InB2P2As (P3m1)

This crystal was derived from InGa2P2As (P3m1; itself made from GaP by substitution) by replacing Ga by B.

How was it computed?
We optimised the atoms and lattice with plane-wave PBEsol in VASP, keeping the symmetry. For comparison we relaxed it with the machine-learned potential PET-OMat-S.

Computing times, on virtual CPUs of a shared server
Method | k-points | One run
PBEsol (VASP) | 13×13×5 | 70 s on 1 CPU
PET-OMat-S | n/a | under 1 s on 1 CPU
One run is the wall time to compute the 6-atom cell from scratch, at fixed geometry with those k-points, plus any analysis of its bands, orbitals and charges, which differs between methods.

The density of states is a broadened average over interpolated bands, and can be 20% or more from the value at the Fermi level itself. The formation energy's elemental references include orthorhombic P. The hardness isn't simulated, but is estimated as 0.151 times the shear modulus, by Teter's empirical rule. In tests on known covalent crystals, that was typically within 20% of the measured hardness, and at times 50% off. It leaves out the hardening of real samples by alloying, dopants and other defects.

Where are the atoms?
The crystal is trigonal (P3m1). Its primitive cell in JSON:
{"lattice_angstrom": [[3.4926, 0.0, 0.0], [-1.7463, 3.0247, 0.0], [0.0, 0.0, 9.1544]], "species": ["P", "P", "B", "B", "As", "In"], "fractional": [[0.6667, 0.3333, 0.5312], [0.3333, 0.6667, 0.9552], [0.0, 0.0, 0.0184], [0.6667, 0.3333, 0.3201], [0.0, 0.0, 0.2462], [0.3333, 0.6667, 0.679]]}

What is known of its stability?
At 0 K, PBEsol finds no imaginary vibration at the zone centre. In PBEsol it is unstable against its elements.

What does the calculation predict?
Property | PBEsol | PET-OMat-S
Formation energy (eV/atom) | 0.119 | 0.109
Volume per atom (Å³) | 16.12 | 16.49
Bulk modulus (GPa) | 95 | 95
Vickers hardness estimate (GPa) | 6.3 | 7.7
Density of states at E_F (states/eV per atom) | 0.21 | n/a
Shear modulus (GPa) | 42 | 51

It has no band gap in PBEsol.